Computed properties of TiZr2HfSi4 (Pmm2)

TiZr2HfSi4 was derived from TiZr2TaSi4 (Pmm2; itself made from TiSi by substitution) by replacing Ta by Hf.

Method
Structure relaxed by PBEsol in the program VASP. Relaxed separately: the machine-learned potential MACE-MPA-0.

Computing times, on virtual CPUs of a shared server
Method | k-points | One run
PBEsol (VASP) | 9×5×7 | 2.3 min on 1 CPU
TPSS (VASP) | 9×5×7 | 4.8 min on 2 CPUs
MACE-MPA-0 | n/a | under 1 s on 1 CPU
One run is the wall time to compute the 8-atom cell from scratch, at fixed geometry with those k-points, plus any analysis of its bands, orbitals and charges, which differs between methods.

A machine-learned potential finds that this structure, once disturbed, distorts and gains at least 324 meV per atom. The density of states is a broadened average over interpolated bands, and can be 20% or more from the value at the Fermi level itself.

Properties
Method | Formation energy (eV/atom) | Volume per atom (Å³) | Density of states at E_F (states/eV per atom)
PBEsol | −0.601 | 16.83 | 0.41
MACE-MPA-0 | −0.531 | 17.19 | n/a

It has no band gap in PBEsol, and the states at the Fermi level are mainly Ti d and Zr d.

Stability
At 0 K, MACE-MPA-0 finds it unstable against strain.

Structure
The crystal is orthorhombic (Pmm2). Its primitive cell in extended XYZ format, in Å:
8
Lattice="3.7566 0 0 0 7.5175 0 0 0 4.7671" pbc="T T T"
Si 0 5.642 2.876
Si 0 1.876 2.876
Si 1.878 1.977 0.031
Si 1.878 5.54 0.031
Ti 0 3.759 4.754
Zr 1.878 3.759 2.322
Zr 0 0 0.497
Hf 1.878 0 2.849